Relaxed structures: WTi2Si3

In WTi2Si3, every Si atom was replaced by C, Al or Ge. Each began in the structure of WTi2Si3, and the atoms and the lattice relaxed within its symmetry.

WTi2Si3 (Amm2), unstable to distortion according to a learned potential, relaxed in r2SCAN (VASP):
{"group": "Amm2", "cell": {"a": 3.464, "b": 3.934, "c": 12.604}, "sites": [["Si", "2a", 0, 0, 0.4267], ["Si", "2a", 0, 0, 0.7365], ["Si", "2b", 0.5, 0, 0.5839], ["Ti", "2a", 0, 0, 0.0832], ["Ti", "2b", 0.5, 0, 0.9064], ["W", "2b", 0.5, 0, 0.2632]]}

WTi2Si3 (Amm2), unstable to distortion according to a learned potential, relaxed in PBEsol (VASP):
{"group": "Amm2", "cell": {"a": 3.446, "b": 3.929, "c": 12.497}, "sites": [["Si", "2a", 0, 0, 0.4261], ["Si", "2a", 0, 0, 0.7384], ["Si", "2b", 0.5, 0, 0.5835], ["Ti", "2a", 0, 0, 0.0832], ["Ti", "2b", 0.5, 0, 0.907], ["W", "2b", 0.5, 0, 0.2617]]}

WTi2Al3 (Amm2), relaxed in PBEsol (VASP):
{"group": "Amm2", "cell": {"a": 4.023, "b": 3.726, "c": 12.351}, "sites": [["Al", "2a", 0, 0, 0.2494], ["Al", "2a", 0, 0, 0.5847], ["Al", "2b", 0.5, 0, 0.4148], ["Ti", "2a", 0, 0, 0.913], ["Ti", "2b", 0.5, 0, 0.0854], ["W", "2b", 0.5, 0, 0.7526]]}

WTi2Ge3 (Amm2), unstable to distortion according to a learned potential, relaxed in PBEsol (VASP):
{"group": "Amm2", "cell": {"a": 3.521, "b": 3.966, "c": 13.205}, "sites": [["Ge", "2a", 0, 0, 0.4229], ["Ge", "2a", 0, 0, 0.7409], ["Ge", "2b", 0.5, 0, 0.5808], ["Ti", "2a", 0, 0, 0.0852], ["Ti", "2b", 0.5, 0, 0.9038], ["W", "2b", 0.5, 0, 0.2665]]}

WTi2Al3 (Amm2), held on the lattice of WTi2Si3, relaxed in r2SCAN (VASP):
{"group": "Amm2", "cell": {"a": 3.465, "b": 3.934, "c": 12.6}, "sites": [["Al", "2a", 0, 0, 0.4191], ["Al", "2a", 0, 0, 0.7454], ["Al", "2b", 0.5, 0, 0.5839], ["Ti", "2a", 0, 0, 0.0856], ["Ti", "2b", 0.5, 0, 0.9148], ["W", "2b", 0.5, 0, 0.2511]]}

WTi2Al3 (Amm2), held on the lattice of WTi2Si3, relaxed in PBEsol (VASP):
{"group": "Amm2", "cell": {"a": 3.446, "b": 3.929, "c": 12.497}, "sites": [["Al", "2a", 0, 0, 0.4191], ["Al", "2a", 0, 0, 0.7461], ["Al", "2b", 0.5, 0, 0.584], ["Ti", "2a", 0, 0, 0.0854], ["Ti", "2b", 0.5, 0, 0.9146], ["W", "2b", 0.5, 0, 0.2508]]}
